Relaxed structures: Zr2MoCu

One point defect at a time was put into Zr2MoCu: Zr vacancy; Mo vacancy; H interstitial. The perfect cell has 32 atoms. Its lattice was held, and the atoms relaxed.

Zr2MoCu (Fm-3m), relaxed in PBEsol:
{"group": "Fm-3m", "cell": {"a": 6.532}, "sites": [["Cu", "4b", 0, 0, 0.5], ["Mo", "4a", 0, 0, 0], ["Zr", "8c", 0.25, 0.25, 0.25]]}

Zr2MoCu (Fm-3m), relaxed in r2SCAN+rVV10:
{"group": "Fm-3m", "cell": {"a": 6.574}, "sites": [["Cu", "4b", 0, 0, 0.5], ["Mo", "4a", 0, 0, 0], ["Zr", "8c", 0.25, 0.25, 0.25]]}

A neutral Zr vacancy in Zr2MoCu (Fm-3m), 32-atom cell, relaxed in r2SCAN:
{"group": "F-43m", "cell": {"a": 13.19}, "sites": [["Cu", "16e", 0.1228, 0.1228, 0.3772], ["Cu", "16e", 0.1256, 0.1256, 0.8744], ["Mo", "16e", 0.1227, 0.1227, 0.1227], ["Mo", "16e", 0.1245, 0.1245, 0.6245], ["Zr", "4b", 0, 0, 0.5], ["Zr", "4c", 0.25, 0.25, 0.25], ["Zr", "4d", 0.25, 0.25, 0.75], ["Zr", "24f", 0, 0, 0.2472], ["Zr", "24g", 0.0043, 0.25, 0.25]]}

A neutral Zr vacancy in Zr2MoCu (Fm-3m), 32-atom cell, relaxed in PBEsol:
{"group": "F-43m", "cell": {"a": 13.065}, "sites": [["Cu", "16e", 0.1229, 0.1229, 0.3771], ["Cu", "16e", 0.1248, 0.3752, 0.6248], ["Mo", "16e", 0.1233, 0.1233, 0.1233], ["Mo", "16e", 0.1246, 0.1246, 0.6246], ["Zr", "4b", 0, 0, 0.5], ["Zr", "4c", 0.25, 0.25, 0.25], ["Zr", "4d", 0.25, 0.25, 0.75], ["Zr", "24f", 0, 0, 0.2469], ["Zr", "24g", 0.0038, 0.25, 0.25]]}

A neutral Zr vacancy in Zr2MoCu (Fm-3m), 32-atom cell, relaxed in r2SCAN+rVV10:
{"group": "F-43m", "cell": {"a": 13.147}, "sites": [["Cu", "16e", 0.1229, 0.1229, 0.3771], ["Cu", "16e", 0.1254, 0.1254, 0.8746], ["Mo", "16e", 0.1225, 0.1225, 0.1225], ["Mo", "16e", 0.1245, 0.1245, 0.6245], ["Zr", "4b", 0, 0, 0.5], ["Zr", "4c", 0.25, 0.25, 0.25], ["Zr", "4d", 0.25, 0.25, 0.75], ["Zr", "24f", 0, 0, 0.2471], ["Zr", "24g", 0.0042, 0.25, 0.25]]}

A neutral Mo vacancy in Zr2MoCu (Fm-3m), 32-atom cell, relaxed in r2SCAN:
{"group": "Fm-3m", "cell": {"a": 13.19}, "sites": [["Cu", "8c", 0.25, 0.25, 0.25], ["Cu", "24e", 0, 0, 0.2548], ["Mo", "4b", 0, 0, 0.5], ["Mo", "24d", 0, 0.25, 0.25], ["Zr", "32f", 0.1226, 0.1226, 0.1226], ["Zr", "32f", 0.1262, 0.1262, 0.3738]]}

A neutral Mo vacancy in Zr2MoCu (Fm-3m), 32-atom cell, relaxed in PBEsol:
{"group": "Fm-3m", "cell": {"a": 13.065}, "sites": [["Cu", "8c", 0.25, 0.25, 0.25], ["Cu", "24e", 0, 0, 0.2548], ["Mo", "4b", 0, 0, 0.5], ["Mo", "24d", 0, 0.25, 0.25], ["Zr", "32f", 0.1224, 0.1224, 0.1224], ["Zr", "32f", 0.1263, 0.1263, 0.3737]]}

A neutral Mo vacancy in Zr2MoCu (Fm-3m), 32-atom cell, relaxed in r2SCAN+rVV10:
{"group": "Fm-3m", "cell": {"a": 13.147}, "sites": [["Cu", "8c", 0.25, 0.25, 0.25], ["Cu", "24e", 0, 0, 0.255], ["Mo", "4b", 0, 0, 0.5], ["Mo", "24d", 0, 0.25, 0.25], ["Zr", "32f", 0.1223, 0.1223, 0.1223], ["Zr", "32f", 0.1263, 0.1263, 0.3737]]}

A neutral H interstitial in Zr2MoCu (Fm-3m), 32-atom cell, relaxed in r2SCAN:
{"group": "I4mm", "cell": {"a": 9.327, "c": 13.19}, "sites": [["Cu", "2a", 0, 0, 0.2502], ["Cu", "2a", 0, 0, 0.7628], ["Cu", "4b", 0, 0.5, 0.246], ["Cu", "8c", 0.2482, 0.2482, 0.4973], ["H", "2a", 0, 0, 0.6305], ["Mo", "2a", 0, 0, 0.4896], ["Mo", "2a", 0, 0, 0.9976], ["Mo", "4b", 0, 0.5, 0.4997], ["Mo", "8c", 0.249, 0.249, 0.7476], ["Zr", "8d", 0, 0.2496, 0.623], ["Zr", "8d", 0, 0.2499, 0.1224], ["Zr", "8d", 0, 0.2515, 0.8742], ["Zr", "8d", 0, 0.2516, 0.3707]]}

A neutral H interstitial in Zr2MoCu (Fm-3m), 32-atom cell, relaxed in PBEsol:
{"group": "I4mm", "cell": {"a": 9.238, "c": 13.065}, "sites": [["Cu", "2a", 0, 0, 0.2499], ["Cu", "2a", 0, 0, 0.7633], ["Cu", "4b", 0, 0.5, 0.2459], ["Cu", "8c", 0.2481, 0.2481, 0.4973], ["H", "2a", 0, 0, 0.6304], ["Mo", "2a", 0, 0, 0.4891], ["Mo", "2a", 0, 0, 0.9977], ["Mo", "4b", 0, 0.5, 0.4996], ["Mo", "8c", 0.249, 0.249, 0.7477], ["Zr", "8d", 0, 0.2493, 0.623], ["Zr", "8d", 0, 0.25, 0.1223], ["Zr", "8d", 0, 0.2516, 0.3705], ["Zr", "8d", 0, 0.2518, 0.8745]]}

A neutral H interstitial in Zr2MoCu (Fm-3m), 32-atom cell, relaxed in r2SCAN+rVV10:
{"group": "I4mm", "cell": {"a": 9.296, "c": 13.147}, "sites": [["Cu", "2a", 0, 0, 0.2501], ["Cu", "2a", 0, 0, 0.7628], ["Cu", "4b", 0, 0.5, 0.246], ["Cu", "8c", 0.2482, 0.2482, 0.4973], ["H", "2a", 0, 0, 0.6306], ["Mo", "2a", 0, 0, 0.4894], ["Mo", "2a", 0, 0, 0.9977], ["Mo", "4b", 0, 0.5, 0.4997], ["Mo", "8c", 0.249, 0.249, 0.7476], ["Zr", "8d", 0, 0.2495, 0.6229], ["Zr", "8d", 0, 0.2499, 0.1224], ["Zr", "8d", 0, 0.2515, 0.8743], ["Zr", "8d", 0, 0.2517, 0.3706]]}
